Crystal record: Mg2Zn3SeSTe3 (C2221)

This crystal was derived from Mg2Cd3Se2Te3 (I-4m2; itself made from CdTe by substitution) by replacing 50% of the Se by S in an ordered pattern, then replacing Cd by Zn.

The geometry is from r2SCAN (VASP, 450 eV cutoff) under symmetry constraints. Single-point runs followed with G0W0@r2SCAN (VASP). Values from PBEsol (GPAW) follow a separate relaxation.

Computing times, on virtual CPUs of a shared Intel Xeon server
Method | k-points | One run
r2SCAN (VASP) | 3×3×3 | not given
PBEsol (GPAW) | 3×3×3 | 8.4 min on 8 CPUs
TASK (VASP) | 3×3×3 | not given
r2SCAN+D4 (VASP) | 3×3×3 | not given
TPSSh (VASP) | 2×2×2 | not given
HSE06 (VASP) | 3×3×3 | not given
G0W0@r2SCAN (VASP) | 2×2×2 | not given
One run is the wall time to compute the 20-atom cell from scratch, at fixed geometry with those k-points, plus any analysis of its bands, orbitals and charges, which differs between methods. Semilocal runs correct the energies, forces and stresses of HSE06 (VASP) for a coarse k-mesh, and a single run's time leaves them out.

The G0W0@r2SCAN gap is rough, as its basis and k-mesh aren't fully converged. Spin-orbit coupling is left out of the properties listed below, though the crystal holds Te. The formation energy's elemental references include the S8 molecule.

{"space_group": "C2221 (No. 20)", "abc_angstrom": [6.003, 30.138, 6.004], "angles": [90, 90, 90], "sites": [["Mg", "8c", 0.2476, 0.3081, 0.4946], ["S", "4b", 0, 0.0406, 0.25], ["Se", "4b", 0, 0.4589, 0.25], ["Zn", "8c", 0.2434, 0.0824, 0.489], ["Zn", "4a", 0.2374, 0, 0], ["Te", "4b", 0, 0.2488, 0.25], ["Te", "4b", 0, 0.6344, 0.25], ["Te", "4b", 0, 0.1333, 0.75]]}

Property | Method and value
Band gap (eV) | r2SCAN gives 2.15, G0W0@r2SCAN gives 2.97, PBEsol gives 1.55
Formation energy (eV/atom) | r2SCAN gives −0.840, PBEsol gives −0.648
Volume per atom (Å³) | r2SCAN gives 27.16, PBEsol gives 26.67
Harmonic-mean electron mass (m_e) | r2SCAN gives 0.177, PBEsol gives 0.139

In r2SCAN the gap is direct; the valence edge is mainly Te p; the conduction edge is mainly Zn s and Te s.

At 0 K, the machine-learned potential PET-OMAD-S+D3(BJ) finds no imaginary vibration in a supercell of 80 atoms.